Relaxed structures: CuMnO2

Hydrostatic pressure was applied to CuMnO2. The atoms and the lattice relaxed at each pressure.

CuMnO2 (P-1), at 2.5 GPa, spin-polarized, relaxed in PBEsol (VASP):
{"group": "P-1", "cell": {"a": 2.83, "b": 3.033, "c": 5.866, "alpha": 101.87, "beta": 90.39, "gamma": 116.9}, "sites": [["Cu", "1f", 0.5, 0, 0.5], ["Mn", "1a", 0, 0, 0], ["O", "2i", 0.4045, 0.8096, 0.1812]]}

CuMnO2 (P-1), at 5 GPa, spin-polarized, relaxed in PBEsol (VASP):
{"group": "P-1", "cell": {"a": 2.814, "b": 2.989, "c": 5.857, "alpha": 101.61, "beta": 90.4, "gamma": 116.95}, "sites": [["Cu", "1f", 0.5, 0, 0.5], ["Mn", "1a", 0, 0, 0], ["O", "2i", 0.4031, 0.8061, 0.182]]}

CuMnO2 (P-1), at 10 GPa, spin-polarized, relaxed in PBEsol (VASP):
{"group": "P-1", "cell": {"a": 2.785, "b": 2.91, "c": 5.845, "alpha": 101.11, "beta": 90.36, "gamma": 116.98}, "sites": [["Cu", "1f", 0.5, 0, 0.5], ["Mn", "1a", 0, 0, 0], ["O", "2i", 0.4009, 0.8003, 0.1836]]}
